Relaxed structures: Cd3ZnSTe3

In Cd3ZnSTe3, every Cd atom was replaced by Mg, Hg or Pb. Each began in the structure of Cd3ZnSTe3, and the atoms and the lattice relaxed within its symmetry.

Cd3ZnSTe3 (R3m), relaxed in r2SCAN (VASP):
{"group": "R3m", "cell": {"a": 4.434, "c": 43.644}, "sites": [["Cd", "3a", 0, 0, 0.0057], ["Cd", "3a", 0, 0, 0.2488], ["Cd", "3a", 0, 0, 0.7461], ["S", "3a", 0, 0, 0.6879], ["Te", "3a", 0, 0, 0.1841], ["Te", "3a", 0, 0, 0.438], ["Te", "3a", 0, 0, 0.9408], ["Zn", "3a", 0, 0, 0.4986]]}

Cd3ZnSTe3 (R3m), relaxed in PBEsol (VASP):
{"group": "R3m", "cell": {"a": 4.396, "c": 43.235}, "sites": [["Cd", "3a", 0, 0, 0.0058], ["Cd", "3a", 0, 0, 0.2488], ["Cd", "3a", 0, 0, 0.746], ["S", "3a", 0, 0, 0.6878], ["Te", "3a", 0, 0, 0.1841], ["Te", "3a", 0, 0, 0.438], ["Te", "3a", 0, 0, 0.9408], ["Zn", "3a", 0, 0, 0.4987]]}

Pb3ZnSTe3 (R3m), unstable to distortion according to a learned potential, relaxed in r2SCAN (VASP):
{"group": "R3m", "cell": {"a": 4.352, "c": 55.994}, "sites": [["Pb", "3a", 0, 0, 0.2493], ["Pb", "3a", 0, 0, 0.757], ["Pb", "3a", 0, 0, 0.9971], ["S", "3a", 0, 0, 0.3088], ["Te", "3a", 0, 0, 0.0601], ["Te", "3a", 0, 0, 0.5525], ["Te", "3a", 0, 0, 0.8225], ["Zn", "3a", 0, 0, 0.5027]]}

Pb3ZnSTe3 (R3m), unstable to distortion according to a learned potential, relaxed in PBEsol (VASP):
{"group": "R3m", "cell": {"a": 4.324, "c": 54.484}, "sites": [["Pb", "3a", 0, 0, 0.0026], ["Pb", "3a", 0, 0, 0.2427], ["Pb", "3a", 0, 0, 0.7498], ["S", "3a", 0, 0, 0.6915], ["Te", "3a", 0, 0, 0.1782], ["Te", "3a", 0, 0, 0.4473], ["Te", "3a", 0, 0, 0.9405], ["Zn", "3a", 0, 0, 0.4973]]}

Pb3ZnSTe3 (R3m), held on the lattice of Cd3ZnSTe3, relaxed in r2SCAN (VASP) (doubtful: a control may not isolate what it is meant to, or may not be quite as described):
{"group": "R3m", "cell": {"a": 4.435, "c": 43.644}, "sites": [["Pb", "3a", 0, 0, 0.0214], ["Pb", "3a", 0, 0, 0.2502], ["Pb", "3a", 0, 0, 0.7399], ["S", "3a", 0, 0, 0.6665], ["Te", "3a", 0, 0, 0.1777], ["Te", "3a", 0, 0, 0.4417], ["Te", "3a", 0, 0, 0.9511], ["Zn", "3a", 0, 0, 0.5015]]}

Pb3ZnSTe3 (R3m), held on the lattice of Cd3ZnSTe3, relaxed in PBEsol (VASP) (doubtful: a control may not isolate what it is meant to, or may not be quite as described):
{"group": "R3m", "cell": {"a": 4.396, "c": 43.235}, "sites": [["Pb", "3a", 0, 0, 0.2607], ["Pb", "3a", 0, 0, 0.7499], ["Pb", "3a", 0, 0, 0.9778], ["S", "3a", 0, 0, 0.3347], ["Te", "3a", 0, 0, 0.0484], ["Te", "3a", 0, 0, 0.5581], ["Te", "3a", 0, 0, 0.8221], ["Zn", "3a", 0, 0, 0.4983]]}
